Relaxed structures: MnPd3

One point defect at a time was put into MnPd3: Mn vacancy; Pd vacancy; O interstitial. The perfect cell has 24 atoms. Its lattice was held, and the atoms relaxed.

A neutral Mn vacancy in MnPd3 (P63/mmc), 24-atom cell, spin-polarized, relaxed in r2SCAN:
{"group": "R32", "cell": {"a": 9.595, "c": 13.482}, "sites": [["Mn", "6c", 0, 0, 0.1668], ["Mn", "9d", 0, 0.3334, 0], ["Pd", "9d", 0, 0.8331, 0], ["Pd", "9e", 0, 0.4993, 0.5], ["Pd", "18f", 0.0001, 0.8359, 0.3349], ["Pd", "18f", 0.0008, 0.5001, 0.1661]]}

A neutral Mn vacancy in MnPd3 (P63/mmc), 24-atom cell, spin-polarized, relaxed in PBEsol:
{"group": "R32", "cell": {"a": 9.483, "c": 13.319}, "sites": [["Mn", "6c", 0, 0, 0.1669], ["Mn", "9d", 0, 0.3338, 0], ["Pd", "9d", 0, 0.8335, 0], ["Pd", "9e", 0, 0.4994, 0.5], ["Pd", "18f", 0.0002, 0.8359, 0.6651], ["Pd", "18f", 0.0006, 0.4996, 0.166]]}

A neutral Pd vacancy in MnPd3 (P63/mmc), 24-atom cell, spin-polarized, relaxed in r2SCAN:
23
Lattice="5.5398 0 4.4941 -2.7699 4.7976 4.4941 -2.7699 -4.7976 4.4941" pbc="T T T"
Pd -1.378 -0.826 3.41
Pd 1.378 -0.823 3.406
Pd 0.008 1.598 3.385
Pd -1.368 -3.941 5.628
Mn -2.768 -1.594 5.611
Mn 2.768 -1.594 5.625
Pd -1.372 0.763 5.618
Pd 1.372 0.763 5.617
Pd 4.148 0.807 5.629
Pd -2.766 3.189 5.629
Mn 0 3.223 5.618
Mn 0.004 -3.186 7.849
Pd -1.378 -0.823 7.829
Pd 1.378 -0.826 7.825
Pd 2.77 -3.19 7.865
Pd -4.141 -0.794 7.869
Mn -2.774 1.611 7.881
Pd -0.008 1.598 7.85
Mn 2.77 1.596 7.865
Pd 1.371 4.004 7.86
Pd -0.004 -1.608 10.1
Pd 1.392 0.807 10.1
Pd -1.402 0.856 10.101

A neutral Pd vacancy in MnPd3 (P63/mmc), 24-atom cell, spin-polarized, relaxed in PBEsol:
23
Lattice="5.475 0 4.4396 -2.7375 4.7415 4.4396 -2.7375 -4.7415 4.4396" pbc="T T T"
Pd 0.005 1.58 3.346
Pd -1.361 -0.823 3.377
Pd 1.359 -0.819 3.371
Mn -2.74 -1.575 5.543
Pd 1.359 0.76 5.548
Mn 0 3.189 5.549
Pd -1.348 -3.889 5.563
Mn 2.74 -1.575 5.556
Pd -1.359 0.76 5.551
Pd 4.099 0.796 5.563
Pd -2.733 3.154 5.562
Pd -1.359 -0.819 7.727
Pd 1.361 -0.823 7.722
Mn 0.004 -3.153 7.759
Pd 2.737 -3.154 7.769
Pd -4.09 -0.785 7.775
Mn -2.742 1.588 7.78
Pd -0.005 1.58 7.753
Mn 2.737 1.579 7.769
Pd 1.353 3.957 7.763
Pd -0.004 -1.587 9.977
Pd 1.376 0.796 9.975
Pd -1.389 0.852 9.976

A neutral O interstitial in MnPd3 (P63/mmc), 24-atom cell, spin-polarized, relaxed in r2SCAN:
{"group": "P-1", "cell": {"a": 7.134, "b": 7.134, "c": 7.134, "alpha": 84.53, "beta": 84.53, "gamma": 84.53}, "sites": [["Mn", "2i", 0.0874, 0.7619, 0.4169], ["Mn", "2i", 0.258, 0.5865, 0.9174], ["Mn", "2i", 0.4223, 0.0817, 0.7512], ["O", "1g", 0, 0.5, 0.5], ["Pd", "2i", 0.0801, 0.4133, 0.2231], ["Pd", "2i", 0.0854, 0.2446, 0.9129], ["Pd", "2i", 0.0872, 0.9178, 0.7499], ["Pd", "2i", 0.2486, 0.0882, 0.4143], ["Pd", "2i", 0.25, 0.9172, 0.0838], ["Pd", "2i", 0.2717, 0.4113, 0.5975], ["Pd", "2i", 0.4074, 0.5814, 0.2524], ["Pd", "2i", 0.414, 0.7571, 0.585], ["Pd", "2i", 0.4194, 0.2495, 0.0777]]}

A neutral O interstitial in MnPd3 (P63/mmc), 24-atom cell, spin-polarized, relaxed in PBEsol:
{"group": "P-1", "cell": {"a": 7.049, "b": 7.049, "c": 7.049, "alpha": 84.55, "beta": 84.55, "gamma": 84.55}, "sites": [["Mn", "2i", 0.0871, 0.7579, 0.4189], ["Mn", "2i", 0.2582, 0.5873, 0.9178], ["Mn", "2i", 0.4219, 0.0818, 0.7513], ["O", "1g", 0, 0.5, 0.5], ["Pd", "2i", 0.0798, 0.4128, 0.2239], ["Pd", "2i", 0.0851, 0.2447, 0.9122], ["Pd", "2i", 0.0872, 0.9185, 0.7494], ["Pd", "2i", 0.2471, 0.0864, 0.4156], ["Pd", "2i", 0.25, 0.9167, 0.085], ["Pd", "2i", 0.2708, 0.4118, 0.5979], ["Pd", "2i", 0.4071, 0.582, 0.2521], ["Pd", "2i", 0.4147, 0.7576, 0.5851], ["Pd", "2i", 0.4194, 0.2492, 0.0777]]}
